Relaxed structures: Os3Pd4

In Os3Pd4, a fraction x of the Os atoms was replaced by Ru. Every composition used one cell of 7 atoms with 3 of these sites, and the atoms and the lattice relaxed.

RuOs2Pd4 (C2/m), relaxed in PBEsol (our DFT code):
{"group": "C2/m", "cell": {"a": 8.664, "b": 3.8, "c": 6.076, "beta": 98.01}, "sites": [["Os", "4i", 0.2184, 0.5, 0.1265], ["Pd", "4i", 0.0668, 0.5, 0.7216], ["Pd", "4i", 0.1462, 0, 0.4301], ["Ru", "2a", 0, 0, 0]]}

RuOs2Pd4 (C2/m), relaxed in BEEF-vdW (VASP):
{"group": "C2/m", "cell": {"a": 8.847, "b": 3.859, "c": 6.204, "beta": 97.67}, "sites": [["Os", "4i", 0.2191, 0.5, 0.1208], ["Pd", "4i", 0.0664, 0.5, 0.7213], ["Pd", "4i", 0.1464, 0, 0.4289], ["Ru", "2a", 0, 0, 0]]}

RuOs2Pd4 (C2/m), relaxed in HSE06 (our DFT code):
{"group": "C2/m", "cell": {"a": 8.739, "b": 3.79, "c": 6.089, "beta": 97.71}, "sites": [["Os", "4i", 0.2198, 0.5, 0.1204], ["Pd", "4i", 0.0659, 0.5, 0.7215], ["Pd", "4i", 0.1464, 0, 0.4305], ["Ru", "2a", 0, 0, 0]]}

OsRu2Pd4 (C2/m), relaxed in PBEsol (our DFT code):
{"group": "C2/m", "cell": {"a": 8.573, "b": 3.798, "c": 6.108, "beta": 98.36}, "sites": [["Os", "2a", 0, 0, 0], ["Pd", "4i", 0.0676, 0.5, 0.721], ["Pd", "4i", 0.1456, 0, 0.4273], ["Ru", "4i", 0.2136, 0.5, 0.1281]]}

OsRu2Pd4 (C2/m), relaxed in BEEF-vdW (VASP):
{"group": "C2/m", "cell": {"a": 8.734, "b": 3.86, "c": 6.249, "beta": 98.14}, "sites": [["Os", "2a", 0, 0, 0], ["Pd", "4i", 0.0675, 0.5, 0.7216], ["Pd", "4i", 0.1455, 0, 0.4263], ["Ru", "4i", 0.2133, 0.5, 0.125]]}

OsRu2Pd4 (C2/m), relaxed in HSE06 (our DFT code):
{"group": "C2/m", "cell": {"a": 8.593, "b": 3.787, "c": 6.144, "beta": 97.95}, "sites": [["Os", "2a", 0, 0, 0], ["Pd", "4i", 0.0663, 0.5, 0.7216], ["Pd", "4i", 0.1459, 0, 0.4273], ["Ru", "4i", 0.2114, 0.5, 0.1238]]}

Ru3Pd4 (C2/m), relaxed in PBEsol (our DFT code):
{"group": "C2/m", "cell": {"a": 8.595, "b": 3.786, "c": 6.084, "beta": 98.13}, "sites": [["Pd", "4i", 0.0677, 0.5, 0.722], ["Pd", "4i", 0.1456, 0, 0.4283], ["Ru", "2a", 0, 0, 0], ["Ru", "4i", 0.2157, 0.5, 0.1275]]}

Ru3Pd4 (C2/m), relaxed in BEEF-vdW (VASP):
{"group": "C2/m", "cell": {"a": 8.775, "b": 3.854, "c": 6.221, "beta": 97.89}, "sites": [["Pd", "4i", 0.0675, 0.5, 0.7222], ["Pd", "4i", 0.1457, 0, 0.4274], ["Ru", "2a", 0, 0, 0], ["Ru", "4i", 0.2158, 0.5, 0.1241]]}

Ru3Pd4 (C2/m), relaxed in HSE06 (our DFT code):
{"group": "C2/m", "cell": {"a": 8.639, "b": 3.772, "c": 6.116, "beta": 97.7}, "sites": [["Pd", "4i", 0.0662, 0.5, 0.7221], ["Pd", "4i", 0.1459, 0, 0.4289], ["Ru", "2a", 0, 0, 0], ["Ru", "4i", 0.2149, 0.5, 0.1215]]}
